Relaxed structures from a DFT study of Pt on Al's site in Al2O3 (R-3c)

They can include metastable forms and reference structures, such as a clean host or a free molecule. Learned potentials proposed many of the starting structures, and made any amorphous part.

A periodic cell (Al31O48Pt, charge -1, net moment 2 μB), relaxed in HSE06:
80
Lattice="-4.7595 -8.2436 0 -9.5189 0 0 -4.7595 -2.7479 -8.6638" pbc="T T T"
Al -14.276 -8.245 -8.42
Al -9.523 -8.212 -8.442
Al -11.865 -4.133 -8.442
Al -7.161 -4.145 -8.442
O -8.45 -9.402 -7.652
O -13.431 -4.469 -7.651
O -6.668 -2.62 -7.653
O -13.41 -9.594 -7.576
O -11.165 -8.359 -7.579
O -15.876 -8.319 -7.576
O -13.541 -6.821 -7.577
O -8.778 -6.733 -7.591
O -10.957 -5.518 -7.591
O -6.212 -5.494 -7.58
O -8.814 -4.237 -7.591
O -11.172 -2.636 -7.58
Pt -4.757 -2.749 -6.828
Al -11.9 -6.878 -6.743
Al -7.129 -6.871 -6.743
Al -9.52 -2.742 -6.743
Al -16.654 -9.608 -6.263
Al -11.906 -9.622 -6.263
Al -14.268 -5.504 -6.263
Al -9.517 -5.497 -6.266
O -14.995 -9.729 -5.408
O -12.633 -8.128 -5.408
O -7.867 -8.124 -5.408
O -15.2 -6.881 -5.408
O -10.439 -6.862 -5.414
O -12.616 -5.615 -5.408
O -7.872 -5.615 -5.415
O -10.238 -4.016 -5.415
O -8.067 -2.756 -5.408
O -10.354 -9.65 -5.275
O -5.502 -4.147 -5.276
O -12.694 -2.696 -5.277
Al -14.276 -8.245 -4.572
Al -9.518 -8.221 -4.556
Al -11.876 -4.134 -4.556
Al -7.156 -4.137 -4.556
Al -11.902 -6.872 -4.095
Al -7.133 -6.876 -4.095
Al -9.514 -2.743 -4.095
Al -4.757 -2.749 -4.135
O -8.793 -6.973 -3.26
O -11.158 -5.383 -3.26
O -8.599 -4.133 -3.26
O -10.991 -8.216 -3.208
O -6.212 -8.248 -3.247
O -13.551 -6.983 -3.247
O -6.425 -5.413 -3.209
O -3.822 -4.113 -3.241
O -11.133 -2.86 -3.208
O -6.406 -2.876 -3.24
O -8.787 -1.258 -3.247
O -4.043 -1.256 -3.24
Al -9.517 -5.497 -2.409
Al -4.744 -5.491 -2.417
Al -7.138 -1.39 -2.417
Al -2.389 -1.367 -2.417
Al -14.276 -8.245 -1.906
Al -9.533 -8.248 -1.937
Al -11.891 -4.108 -1.937
Al -7.127 -4.135 -1.937
O -12.627 -8.361 -1.069
O -7.893 -8.356 -1.135
O -10.245 -6.755 -1.093
O -5.483 -6.761 -1.07
O -12.804 -5.474 -1.135
O -8.064 -5.5 -1.093
O -10.24 -4.239 -1.093
O -5.48 -4.235 -1.084
O -7.854 -2.662 -1.136
O -3.11 -2.634 -1.084
O -10.441 -1.372 -1.069
O -5.681 -1.381 -1.084
Al -7.17 -6.879 -0.258
Al -11.887 -6.839 -0.258
Al -9.493 -2.774 -0.258
Al -4.757 -2.749 -0.238

A periodic cell (Al31O48Pt, charge -2, net moment 1 μB), relaxed in HSE06:
80
Lattice="-4.7595 -8.2436 0 -9.5189 0 0 -4.7595 -2.7479 -8.6638" pbc="T T T"
Al -14.238 -8.212 -8.419
Al -9.494 -8.233 -8.44
Al -7.19 -4.197 -8.449
Al -11.873 -4.117 -8.422
O -13.417 -9.571 -7.567
O -8.282 -9.323 -7.603
O -11.166 -8.374 -7.582
O -15.802 -8.28 -7.581
O -13.517 -6.787 -7.586
O -8.775 -6.743 -7.586
O -10.97 -5.526 -7.59
O -6.21 -5.5 -7.587
O -13.444 -4.426 -7.633
O -8.847 -4.265 -7.593
O -6.849 -2.727 -7.557
O -11.136 -2.638 -7.578
Pt -4.867 -2.525 -7.425
Al -11.909 -6.877 -6.732
Al -7.1 -6.887 -6.739
Al -9.501 -2.741 -6.736
Al -9.514 -5.5 -6.264
Al -14.272 -5.398 -6.25
Al -16.662 -9.659 -6.209
Al -11.88 -9.645 -6.214
O -14.992 -9.724 -5.392
O -12.629 -8.128 -5.404
O -7.844 -8.116 -5.394
O -15.184 -6.852 -5.403
O -10.435 -6.863 -5.414
O -12.609 -5.612 -5.403
O -7.87 -5.608 -5.416
O -10.235 -4.02 -5.408
O -8.089 -2.748 -5.37
O -10.341 -9.636 -5.276
O -5.513 -4.115 -5.273
O -12.69 -2.713 -5.265
Al -14.275 -8.228 -4.565
Al -9.511 -8.232 -4.559
Al -11.882 -4.12 -4.557
Al -7.134 -4.13 -4.553
Al -4.751 -2.749 -4.28
Al -11.896 -6.865 -4.091
Al -7.127 -6.866 -4.099
Al -9.509 -2.74 -4.081
O -6.206 -8.242 -3.25
O -8.785 -6.966 -3.261
O -11.148 -5.384 -3.254
O -4.037 -1.251 -3.25
O -10.984 -8.204 -3.203
O -13.544 -6.976 -3.246
O -6.435 -5.405 -3.208
O -8.596 -4.131 -3.248
O -3.815 -4.116 -3.243
O -11.122 -2.862 -3.196
O -6.404 -2.869 -3.241
O -8.782 -1.247 -3.234
Al -9.506 -5.495 -2.404
Al -4.748 -5.477 -2.433
Al -7.122 -1.387 -2.418
Al -2.388 -1.367 -2.434
Al -9.522 -8.256 -1.95
Al -14.267 -8.238 -1.876
Al -11.891 -4.111 -1.944
Al -7.121 -4.124 -1.939
O -7.888 -8.362 -1.137
O -12.587 -8.339 -1.082
O -10.212 -6.752 -1.101
O -5.515 -6.726 -1.127
O -12.797 -5.482 -1.13
O -8.052 -5.496 -1.083
O -10.229 -4.231 -1.098
O -5.477 -4.234 -1.08
O -7.851 -2.649 -1.129
O -3.124 -2.647 -1.084
O -10.456 -1.392 -1.094
O -5.677 -1.38 -1.083
Al -7.182 -6.9 -0.225
Al -11.814 -6.818 -0.244
Al -9.485 -2.763 -0.239
Al -4.777 -2.759 -0.237

A periodic cell (Al31O48Pt, charge -3), relaxed in HSE06:
80
Lattice="-4.7595 -8.2436 0 -9.5189 0 0 -4.7595 -2.7479 -8.6638" pbc="T T T"
Al -7.188 -4.211 -8.453
Al -9.55 -8.301 -8.377
Al -14.222 -8.225 -8.42
Al -11.886 -4.116 -8.397
Pt -9.679 -10.602 -7.622
O -13.412 -9.589 -7.58
O -8.205 -9.33 -7.585
O -15.775 -8.276 -7.576
O -11.271 -8.274 -7.597
O -13.545 -6.801 -7.578
O -8.789 -6.771 -7.576
O -10.967 -5.518 -7.574
O -6.221 -5.508 -7.586
O -13.429 -4.466 -7.608
O -8.84 -4.283 -7.591
O -11.107 -2.654 -7.571
O -6.848 -2.761 -7.547
Al -7.101 -6.902 -6.741
Al -11.949 -6.845 -6.721
Al -9.473 -2.745 -6.736
Al -9.518 -5.508 -6.264
Al -14.28 -5.374 -6.257
Al -16.643 -9.677 -6.198
Al -11.813 -9.636 -6.24
O -14.981 -9.727 -5.384
O -12.626 -8.13 -5.389
O -7.837 -8.118 -5.389
O -10.434 -6.858 -5.396
O -15.18 -6.844 -5.394
O -12.614 -5.61 -5.391
O -7.873 -5.609 -5.422
O -10.229 -4.023 -5.402
O -8.079 -2.74 -5.374
O -5.519 -4.08 -5.303
O -12.698 -2.724 -5.279
O -10.347 -9.619 -5.214
Al -11.881 -4.118 -4.554
Al -7.132 -4.122 -4.565
Al -14.265 -8.228 -4.537
Al -9.502 -8.223 -4.544
Al -4.753 -2.738 -4.291
Al -11.895 -6.874 -4.085
Al -7.116 -6.863 -4.101
Al -9.502 -2.734 -4.08
O -6.21 -8.256 -3.266
O -8.775 -6.965 -3.257
O -6.442 -5.371 -3.253
O -8.602 -4.126 -3.251
O -10.974 -8.196 -3.182
O -13.535 -6.975 -3.244
O -11.149 -5.388 -3.247
O -3.82 -4.117 -3.248
O -11.127 -2.873 -3.206
O -6.405 -2.865 -3.236
O -8.78 -1.251 -3.222
O -4.024 -1.254 -3.241
Al -9.503 -5.493 -2.401
Al -4.759 -5.474 -2.436
Al -7.121 -1.385 -2.409
Al -2.376 -1.374 -2.436
Al -9.514 -8.268 -1.938
Al -11.898 -4.127 -1.936
Al -7.12 -4.124 -1.943
Al -14.276 -8.222 -1.791
O -5.608 -6.674 -1.283
O -7.878 -8.374 -1.133
O -12.554 -8.348 -1.092
O -10.204 -6.758 -1.101
O -12.808 -5.502 -1.127
O -8.061 -5.496 -1.098
O -10.233 -4.235 -1.099
O -5.484 -4.234 -1.081
O -7.851 -2.655 -1.125
O -3.129 -2.665 -1.08
O -10.463 -1.433 -1.113
O -5.667 -1.392 -1.075
Al -7.152 -6.9 -0.224
Al -11.801 -6.819 -0.243
Al -9.476 -2.771 -0.218
Al -4.783 -2.782 -0.229

A periodic cell (Al31O48Pt, charge +3, net moment 2 μB), relaxed in DD-RSH-CAM:
80
Lattice="-4.7595 -8.2436 0 -9.5189 0 0 -4.7595 -2.7479 -8.6638" pbc="T T T"
Al -9.615 -8.147 -8.507
Al -7.191 -4.283 -8.514
Al -14.265 -8.224 -8.435
Al -11.868 -4.105 -8.431
O -6.354 -2.796 -7.695
O -13.309 -9.633 -7.59
O -8.728 -9.606 -7.627
O -15.936 -8.386 -7.595
O -11.193 -8.391 -7.558
O -13.535 -6.769 -7.581
O -8.811 -6.77 -7.602
O -10.964 -5.484 -7.589
O -6.206 -5.534 -7.588
O -13.508 -4.296 -7.561
O -8.777 -4.26 -7.605
O -11.175 -2.598 -7.562
Al -7.165 -6.886 -6.757
Al -9.47 -2.789 -6.756
Al -11.877 -6.827 -6.733
Pt -4.771 -2.769 -6.614
Al -14.265 -5.612 -6.262
Al -9.513 -5.506 -6.258
Al -16.471 -9.598 -6.213
Al -12.006 -9.469 -6.182
O -7.893 -8.201 -5.496
O -7.972 -2.755 -5.5
O -14.91 -9.736 -5.393
O -10.322 -9.718 -5.367
O -12.658 -8.064 -5.375
O -15.223 -6.909 -5.412
O -10.445 -6.87 -5.42
O -12.621 -5.601 -5.411
O -7.862 -5.635 -5.426
O -5.453 -4.081 -5.375
O -10.219 -3.996 -5.425
O -12.782 -2.703 -5.397
Al -9.499 -8.198 -4.56
Al -11.859 -4.161 -4.559
Al -7.179 -4.139 -4.565
Al -14.277 -8.223 -4.515
Al -11.9 -6.863 -4.074
Al -7.121 -6.853 -4.091
Al -9.526 -2.735 -4.07
Al -4.763 -2.744 -3.899
O -6.214 -8.239 -3.251
O -8.771 -6.984 -3.274
O -6.406 -5.367 -3.264
O -8.59 -4.104 -3.273
O -11.18 -2.853 -3.267
O -10.97 -8.239 -3.246
O -13.556 -6.981 -3.219
O -11.167 -5.38 -3.246
O -3.825 -4.128 -3.238
O -6.422 -2.858 -3.234
O -8.784 -1.25 -3.228
O -4.027 -1.246 -3.243
Al -9.506 -5.488 -2.435
Al -4.76 -5.499 -2.436
Al -7.144 -1.36 -2.401
Al -2.368 -1.361 -2.435
Al -14.281 -8.235 -1.903
Al -9.504 -8.247 -1.932
Al -11.898 -4.137 -1.924
Al -7.155 -4.09 -1.935
O -7.861 -8.371 -1.083
O -10.191 -6.749 -1.103
O -12.838 -5.51 -1.068
O -8.072 -5.463 -1.108
O -10.251 -4.243 -1.09
O -5.507 -4.222 -1.105
O -3.135 -2.659 -1.115
O -7.869 -2.608 -1.079
O -10.448 -1.376 -1.061
O -5.694 -1.354 -1.084
O -12.646 -8.309 -1.011
O -5.52 -6.765 -1.041
Al -11.791 -6.837 -0.326
Al -7.212 -6.827 -0.321
Al -9.515 -2.772 -0.266
Al -4.791 -2.736 -0.245

A periodic cell (Al31O48Pt, charge +2, net moment 1 μB), relaxed in DD-RSH-CAM:
80
Lattice="-4.7595 -8.2436 0 -9.5189 0 0 -4.7595 -2.7479 -8.6638" pbc="T T T"
Al -7.18 -4.258 -8.517
Al -11.853 -4.114 -8.45
Al -14.288 -8.234 -8.435
Al -9.531 -8.222 -8.437
O -6.332 -2.771 -7.68
O -13.308 -9.624 -7.595
O -8.556 -9.563 -7.592
O -11.178 -8.393 -7.562
O -15.918 -8.349 -7.584
O -13.533 -6.768 -7.587
O -8.79 -6.754 -7.59
O -10.956 -5.49 -7.593
O -6.196 -5.51 -7.589
O -13.491 -4.295 -7.587
O -8.769 -4.246 -7.604
O -11.159 -2.621 -7.582
Al -9.496 -2.768 -6.764
Al -7.146 -6.864 -6.741
Al -11.872 -6.834 -6.743
Pt -4.751 -2.758 -6.646
Al -16.577 -9.563 -6.275
Al -14.258 -5.587 -6.268
Al -9.505 -5.495 -6.263
Al -11.986 -9.481 -6.204
O -7.988 -2.74 -5.49
O -14.962 -9.73 -5.422
O -10.295 -9.702 -5.391
O -12.652 -8.071 -5.389
O -7.857 -8.131 -5.418
O -15.206 -6.882 -5.41
O -10.44 -6.864 -5.424
O -12.616 -5.596 -5.419
O -7.857 -5.609 -5.423
O -5.459 -4.069 -5.377
O -10.222 -3.994 -5.429
O -12.789 -2.709 -5.397
Al -9.492 -8.191 -4.556
Al -11.859 -4.154 -4.562
Al -7.175 -4.129 -4.561
Al -14.29 -8.231 -4.542
Al -11.902 -6.864 -4.079
Al -7.128 -6.86 -4.094
Al -9.529 -2.734 -4.095
Al -4.759 -2.746 -3.932
O -10.966 -8.243 -3.259
O -8.781 -6.975 -3.252
O -11.167 -5.379 -3.254
O -6.407 -5.37 -3.253
O -8.593 -4.103 -3.276
O -11.181 -2.855 -3.274
O -8.788 -1.257 -3.258
O -6.208 -8.238 -3.248
O -13.556 -6.98 -3.23
O -3.827 -4.126 -3.24
O -6.416 -2.859 -3.241
O -4.025 -1.248 -3.243
Al -9.515 -5.484 -2.426
Al -4.758 -5.502 -2.407
Al -7.148 -1.36 -2.409
Al -2.365 -1.363 -2.44
Al -14.277 -8.245 -1.918
Al -9.515 -8.24 -1.92
Al -11.899 -4.14 -1.928
Al -7.141 -4.103 -1.932
O -12.627 -8.361 -1.078
O -7.856 -8.362 -1.078
O -10.23 -6.753 -1.086
O -12.83 -5.506 -1.084
O -8.079 -5.466 -1.106
O -5.496 -4.25 -1.085
O -10.251 -4.239 -1.097
O -3.126 -2.657 -1.112
O -7.861 -2.629 -1.089
O -10.444 -1.388 -1.081
O -5.677 -1.376 -1.093
O -5.507 -6.785 -1.039
Al -11.878 -6.873 -0.273
Al -7.196 -6.811 -0.319
Al -9.506 -2.772 -0.273
Al -4.78 -2.764 -0.244

A periodic cell (Al31O48Pt, charge +1), relaxed in DD-RSH-CAM:
80
Lattice="-4.7595 -8.2436 0 -9.5189 0 0 -4.7595 -2.7479 -8.6638" pbc="T T T"
Al -14.276 -8.245 -8.432
Al -9.532 -8.216 -8.446
Al -7.154 -4.151 -8.446
Al -11.864 -4.124 -8.447
O -13.365 -9.619 -7.586
O -8.561 -9.549 -7.604
O -11.172 -8.368 -7.581
O -15.921 -8.345 -7.587
O -13.542 -6.769 -7.587
O -8.79 -6.749 -7.589
O -10.965 -5.5 -7.59
O -6.201 -5.494 -7.581
O -13.503 -4.299 -7.603
O -8.794 -4.24 -7.588
O -11.177 -2.626 -7.581
O -6.486 -2.642 -7.605
Al -11.882 -6.868 -6.746
Al -7.146 -6.86 -6.746
Al -9.521 -2.763 -6.745
Pt -4.757 -2.75 -6.654
Al -16.597 -9.571 -6.275
Al -11.967 -9.591 -6.274
Al -14.265 -5.572 -6.274
Al -9.517 -5.497 -6.265
O -14.989 -9.731 -5.415
O -10.295 -9.708 -5.382
O -12.634 -8.121 -5.415
O -7.866 -8.133 -5.419
O -15.205 -6.885 -5.414
O -10.442 -6.869 -5.42
O -12.624 -5.611 -5.418
O -7.866 -5.614 -5.42
O -5.48 -4.066 -5.382
O -10.243 -4.012 -5.42
O -8.061 -2.75 -5.418
O -12.774 -2.717 -5.381
Al -14.276 -8.245 -4.559
Al -9.5 -8.204 -4.556
Al -11.868 -4.158 -4.556
Al -7.18 -4.13 -4.556
Al -11.9 -6.88 -4.094
Al -7.127 -6.869 -4.094
Al -9.523 -2.742 -4.094
Al -4.757 -2.749 -3.965
O -10.967 -8.248 -3.256
O -8.784 -6.981 -3.255
O -11.169 -5.387 -3.255
O -6.409 -5.376 -3.256
O -8.596 -4.12 -3.255
O -11.173 -2.864 -3.256
O -6.21 -8.243 -3.249
O -13.547 -6.986 -3.248
O -3.828 -4.128 -3.241
O -6.415 -2.864 -3.241
O -8.792 -1.259 -3.249
O -4.027 -1.254 -3.241
Al -9.516 -5.497 -2.414
Al -4.756 -5.509 -2.409
Al -7.147 -1.37 -2.409
Al -2.367 -1.369 -2.409
Al -14.276 -8.245 -1.92
Al -9.516 -8.243 -1.92
Al -11.895 -4.125 -1.92
Al -7.139 -4.124 -1.92
O -12.623 -8.36 -1.08
O -7.867 -8.361 -1.093
O -10.243 -6.757 -1.092
O -5.486 -6.758 -1.081
O -12.821 -5.495 -1.092
O -8.064 -5.497 -1.091
O -10.243 -4.241 -1.092
O -5.485 -4.237 -1.087
O -7.862 -2.638 -1.093
O -3.106 -2.638 -1.087
O -10.442 -1.377 -1.081
O -5.681 -1.376 -1.087
Al -11.887 -6.866 -0.268
Al -7.146 -6.866 -0.269
Al -9.517 -2.761 -0.268
Al -4.757 -2.75 -0.239

A periodic cell (Al31O48Pt, net moment 1 μB), relaxed in DD-RSH-CAM:
80
Lattice="-4.7595 -8.2436 0 -9.5189 0 0 -4.7595 -2.7479 -8.6638" pbc="T T T"
Al -14.291 -8.235 -8.424
Al -9.537 -8.225 -8.444
Al -11.863 -4.126 -8.449
Al -7.173 -4.137 -8.443
O -6.66 -2.613 -7.654
O -13.422 -9.585 -7.578
O -8.531 -9.524 -7.627
O -11.178 -8.36 -7.587
O -15.921 -8.341 -7.58
O -13.544 -6.772 -7.584
O -8.792 -6.75 -7.588
O -10.97 -5.507 -7.591
O -6.209 -5.491 -7.581
O -13.483 -4.34 -7.633
O -8.819 -4.246 -7.59
O -11.181 -2.635 -7.568
Al -11.889 -6.874 -6.745
Al -7.142 -6.867 -6.746
Al -9.522 -2.751 -6.741
Pt -4.743 -2.759 -6.717
Al -11.946 -9.612 -6.298
Al -14.262 -5.549 -6.275
Al -9.516 -5.495 -6.265
Al -16.623 -9.608 -6.239
O -14.981 -9.732 -5.404
O -10.286 -9.696 -5.391
O -12.628 -8.126 -5.417
O -7.864 -8.127 -5.417
O -15.2 -6.883 -5.415
O -10.44 -6.867 -5.42
O -12.617 -5.61 -5.413
O -7.86 -5.612 -5.422
O -5.474 -4.079 -5.376
O -10.229 -4.016 -5.407
O -8.061 -2.749 -5.412
O -12.668 -2.689 -5.224
Al -14.27 -8.247 -4.565
Al -9.507 -8.217 -4.566
Al -7.156 -4.125 -4.565
Al -11.853 -4.147 -4.538
Al -11.898 -6.877 -4.098
Al -7.13 -6.871 -4.097
Al -9.512 -2.743 -4.087
Al -4.713 -2.75 -4.04
O -10.975 -8.245 -3.254
O -6.208 -8.245 -3.253
O -8.791 -6.975 -3.266
O -11.161 -5.389 -3.252
O -6.405 -5.385 -3.25
O -8.585 -4.125 -3.255
O -6.393 -2.869 -3.257
O -13.545 -6.986 -3.249
O -3.819 -4.132 -3.226
O -11.129 -2.87 -3.193
O -8.784 -1.256 -3.246
O -4.04 -1.246 -3.239
Al -9.513 -5.499 -2.41
Al -4.748 -5.505 -2.407
Al -7.138 -1.384 -2.417
Al -2.377 -1.366 -2.411
Al -14.275 -8.245 -1.916
Al -9.53 -8.245 -1.937
Al -11.892 -4.118 -1.915
Al -7.133 -4.131 -1.933
O -12.622 -8.362 -1.08
O -7.894 -8.361 -1.134
O -10.253 -6.758 -1.096
O -5.49 -6.76 -1.082
O -12.817 -5.49 -1.097
O -8.069 -5.499 -1.097
O -10.241 -4.244 -1.079
O -5.486 -4.239 -1.087
O -7.86 -2.648 -1.112
O -3.114 -2.635 -1.08
O -10.446 -1.364 -1.071
O -5.686 -1.381 -1.089
Al -11.891 -6.861 -0.251
Al -7.175 -6.882 -0.271
Al -9.514 -2.753 -0.265
Al -4.763 -2.754 -0.238

A periodic cell (Al31O48Pt, charge -1, net moment 2 μB), relaxed in DD-RSH-CAM:
80
Lattice="-4.7595 -8.2436 0 -9.5189 0 0 -4.7595 -2.7479 -8.6638" pbc="T T T"
Al -14.276 -8.245 -8.418
Al -9.52 -8.212 -8.443
Al -11.867 -4.136 -8.442
Al -7.163 -4.142 -8.442
O -8.446 -9.403 -7.659
O -13.434 -4.472 -7.658
O -6.669 -2.616 -7.659
O -13.411 -9.594 -7.576
O -11.165 -8.361 -7.578
O -15.875 -8.318 -7.576
O -13.541 -6.821 -7.576
O -8.779 -6.73 -7.59
O -10.955 -5.518 -7.59
O -6.21 -5.492 -7.579
O -8.815 -4.239 -7.59
O -11.175 -2.634 -7.579
Pt -4.757 -2.749 -6.822
Al -11.9 -6.879 -6.742
Al -7.128 -6.871 -6.742
Al -9.521 -2.742 -6.742
Al -16.652 -9.607 -6.263
Al -11.909 -9.621 -6.263
Al -14.267 -5.507 -6.263
Al -9.517 -5.497 -6.265
O -14.993 -9.731 -5.407
O -12.632 -8.126 -5.407
O -7.866 -8.122 -5.408
O -15.203 -6.882 -5.407
O -10.442 -6.863 -5.414
O -12.614 -5.617 -5.408
O -7.871 -5.617 -5.414
O -10.238 -4.014 -5.414
O -8.07 -2.756 -5.408
O -10.35 -9.652 -5.278
O -5.503 -4.142 -5.28
O -12.698 -2.699 -5.28
Al -14.276 -8.245 -4.571
Al -9.52 -8.223 -4.556
Al -11.876 -4.131 -4.556
Al -7.154 -4.138 -4.555
Al -11.902 -6.871 -4.095
Al -7.134 -6.875 -4.095
Al -9.514 -2.744 -4.095
Al -4.757 -2.749 -4.129
O -8.796 -6.975 -3.261
O -11.158 -5.379 -3.261
O -8.596 -4.134 -3.261
O -10.99 -8.218 -3.209
O -6.21 -8.248 -3.248
O -13.551 -6.984 -3.247
O -6.424 -5.411 -3.209
O -3.818 -4.114 -3.24
O -11.136 -2.86 -3.209
O -6.408 -2.879 -3.24
O -8.788 -1.256 -3.248
O -4.044 -1.252 -3.24
Al -9.516 -5.497 -2.408
Al -4.742 -5.491 -2.416
Al -7.14 -1.392 -2.416
Al -2.39 -1.365 -2.415
Al -14.276 -8.245 -1.909
Al -9.535 -8.248 -1.938
Al -11.89 -4.106 -1.938
Al -7.126 -4.137 -1.938
O -12.627 -8.364 -1.07
O -7.895 -8.358 -1.137
O -10.247 -6.752 -1.093
O -5.481 -6.76 -1.07
O -12.804 -5.472 -1.137
O -8.066 -5.502 -1.092
O -10.237 -4.24 -1.092
O -5.477 -4.238 -1.083
O -7.852 -2.664 -1.138
O -3.11 -2.631 -1.083
O -10.443 -1.371 -1.07
O -5.685 -1.382 -1.082
Al -7.171 -6.881 -0.257
Al -11.888 -6.837 -0.257
Al -9.491 -2.774 -0.257
Al -4.757 -2.75 -0.236

A periodic cell (Al31O48Pt, charge -2, net moment 1 μB), relaxed in DD-RSH-CAM:
80
Lattice="-4.7595 -8.2436 0 -9.5189 0 0 -4.7595 -2.7479 -8.6638" pbc="T T T"
Al -14.242 -8.212 -8.417
Al -9.482 -8.217 -8.442
Al -7.192 -4.187 -8.445
Al -11.874 -4.124 -8.425
O -13.423 -9.569 -7.57
O -8.285 -9.315 -7.617
O -11.153 -8.385 -7.581
O -15.803 -8.275 -7.587
O -13.514 -6.798 -7.589
O -8.773 -6.735 -7.587
O -10.964 -5.529 -7.59
O -6.207 -5.494 -7.585
O -13.435 -4.454 -7.646
O -8.847 -4.263 -7.591
O -6.851 -2.706 -7.584
O -11.144 -2.637 -7.579
Pt -4.847 -2.559 -7.392
Al -11.907 -6.881 -6.734
Al -7.096 -6.883 -6.74
Al -9.508 -2.738 -6.739
Al -9.513 -5.498 -6.264
Al -16.672 -9.658 -6.212
Al -11.882 -9.648 -6.216
Al -14.268 -5.398 -6.25
O -14.995 -9.725 -5.394
O -12.628 -8.127 -5.404
O -7.847 -8.112 -5.397
O -15.19 -6.854 -5.403
O -10.437 -6.863 -5.415
O -12.605 -5.613 -5.404
O -7.869 -5.609 -5.414
O -10.235 -4.018 -5.408
O -8.092 -2.75 -5.377
O -10.344 -9.636 -5.27
O -5.514 -4.124 -5.259
O -12.686 -2.711 -5.251
Al -14.277 -8.228 -4.569
Al -9.516 -8.233 -4.557
Al -11.881 -4.118 -4.554
Al -7.133 -4.134 -4.549
Al -4.752 -2.75 -4.281
Al -11.897 -6.863 -4.093
Al -7.13 -6.867 -4.101
Al -9.508 -2.741 -4.085
O -6.204 -8.24 -3.251
O -8.79 -6.966 -3.263
O -11.148 -5.38 -3.254
O -10.987 -8.206 -3.202
O -13.545 -6.978 -3.249
O -6.434 -5.408 -3.201
O -8.595 -4.133 -3.249
O -3.809 -4.12 -3.239
O -11.122 -2.858 -3.194
O -6.412 -2.874 -3.24
O -8.783 -1.246 -3.239
O -4.038 -1.242 -3.249
Al -9.508 -5.494 -2.403
Al -4.745 -5.48 -2.429
Al -7.125 -1.391 -2.416
Al -2.39 -1.361 -2.43
Al -9.527 -8.254 -1.953
Al -14.265 -8.24 -1.89
Al -11.889 -4.105 -1.946
Al -7.121 -4.126 -1.941
O -7.895 -8.359 -1.142
O -12.597 -8.344 -1.078
O -10.219 -6.749 -1.103
O -5.496 -6.737 -1.105
O -12.796 -5.472 -1.132
O -8.056 -5.498 -1.083
O -10.226 -4.231 -1.099
O -5.473 -4.235 -1.078
O -7.848 -2.654 -1.134
O -3.119 -2.639 -1.079
O -10.454 -1.381 -1.089
O -5.681 -1.38 -1.082
Al -7.19 -6.897 -0.227
Al -11.819 -6.814 -0.243
Al -9.481 -2.766 -0.24
Al -4.775 -2.753 -0.235

A periodic cell (Al31O48Pt, charge -3), relaxed in DD-RSH-CAM:
80
Lattice="-4.7595 -8.2436 0 -9.5189 0 0 -4.7595 -2.7479 -8.6638" pbc="T T T"
Al -9.539 -8.296 -8.371
Al -14.225 -8.224 -8.418
Al -7.189 -4.202 -8.449
Al -11.887 -4.123 -8.398
Pt -9.67 -10.594 -7.602
O -13.418 -9.588 -7.584
O -8.194 -9.328 -7.594
O -15.773 -8.27 -7.581
O -11.266 -8.284 -7.594
O -13.543 -6.807 -7.583
O -8.788 -6.767 -7.575
O -10.962 -5.521 -7.576
O -6.218 -5.502 -7.585
O -13.425 -4.483 -7.621
O -8.84 -4.284 -7.589
O -11.11 -2.656 -7.571
O -6.843 -2.738 -7.576
Al -7.096 -6.899 -6.741
Al -11.948 -6.849 -6.726
Al -9.478 -2.744 -6.739
Al -9.517 -5.509 -6.264
Al -14.277 -5.369 -6.259
Al -16.649 -9.68 -6.198
Al -11.814 -9.64 -6.238
O -14.982 -9.73 -5.385
O -12.626 -8.127 -5.39
O -7.839 -8.115 -5.391
O -10.436 -6.858 -5.396
O -15.185 -6.845 -5.394
O -12.609 -5.611 -5.395
O -7.873 -5.612 -5.421
O -10.23 -4.023 -5.402
O -8.081 -2.747 -5.381
O -5.519 -4.088 -5.288
O -12.692 -2.722 -5.262
O -10.355 -9.616 -5.199
Al -7.131 -4.128 -4.559
Al -14.266 -8.227 -4.54
Al -9.506 -8.223 -4.54
Al -11.88 -4.118 -4.549
Al -4.754 -2.738 -4.292
Al -11.896 -6.872 -4.088
Al -7.119 -6.864 -4.104
Al -9.501 -2.737 -4.085
O -6.209 -8.255 -3.269
O -8.779 -6.965 -3.258
O -8.602 -4.128 -3.252
O -10.977 -8.196 -3.179
O -13.536 -6.977 -3.249
O -11.149 -5.386 -3.247
O -6.444 -5.375 -3.247
O -3.815 -4.123 -3.242
O -11.126 -2.871 -3.202
O -6.414 -2.869 -3.234
O -8.779 -1.252 -3.23
O -4.023 -1.245 -3.238
Al -9.505 -5.492 -2.4
Al -4.759 -5.479 -2.429
Al -7.124 -1.388 -2.407
Al -2.376 -1.37 -2.434
Al -9.519 -8.268 -1.94
Al -11.897 -4.125 -1.936
Al -7.12 -4.124 -1.945
Al -14.273 -8.224 -1.809
O -5.594 -6.684 -1.27
O -12.563 -8.354 -1.088
O -7.884 -8.373 -1.138
O -10.207 -6.756 -1.103
O -12.806 -5.499 -1.129
O -8.067 -5.495 -1.099
O -10.231 -4.235 -1.101
O -5.483 -4.237 -1.078
O -7.849 -2.658 -1.13
O -3.124 -2.66 -1.075
O -10.463 -1.417 -1.107
O -5.672 -1.393 -1.074
Al -7.164 -6.895 -0.23
Al -11.799 -6.818 -0.242
Al -9.474 -2.772 -0.219
Al -4.78 -2.782 -0.227
